Crystal record: Li10N3Cl (P-6m2)

The starting structure is that of Li10N3Br (P-6m2), with Br replaced by Cl.

PBEsol: plane-wave DFT (VASP), gave the structure
PET-OMat-S: machine-learned potential, relaxed for itself
r2SCAN+D4: meta-GGA DFT (VASP), at the PBEsol geometry

Computing times, on virtual CPUs of a shared server
Method | k-points | One run
PBEsol (VASP) | 4×4×6 | 92 s on 1 CPU
r2SCAN+D4 (VASP) | 4×4×6 | 5.4 min on 1 CPU
PET-OMat-S | n/a | under 1 s on 1 CPU
One run is the wall time to compute the 14-atom cell from scratch, at fixed geometry with those k-points, plus any analysis of its bands, orbitals and charges, which differs between methods.

A machine-learned potential finds that this structure, once disturbed, distorts and gains at least 10 meV per atom.

The crystal is hexagonal, P-6m2 (No. 187), with a = 7.307 Å, c = 3.805 Å. Its sites are Li 3j (0.1099, 0.5550, 0), 3j (0.3380, 0.1690, 0), 3k (0.1579, 0.3159, 1/2), 1a (0, 0, 0); N 3j (0.1580, 0.3161, 0); Cl 1f (2/3, 1/3, 1/2).

Band gap (eV): PBEsol gives 1.44, r2SCAN+D4 gives 1.92
Formation energy (eV/atom): PBEsol gives −0.623, PET-OMat-S gives −0.642
Volume per atom (Å³): PBEsol gives 12.57, PET-OMat-S gives 12.84
Bulk modulus (GPa): PET-OMat-S gives 43
Harmonic-mean electron mass (m_e): PBEsol gives 0.362
Harmonic-mean hole mass (m_e): PBEsol gives 1.92

In PBEsol the gap is indirect; the valence edge is mainly N p.

At 0 K, PET-OMat-S finds it unstable, with imaginary vibration at the zone centre (down to 92i cm⁻¹).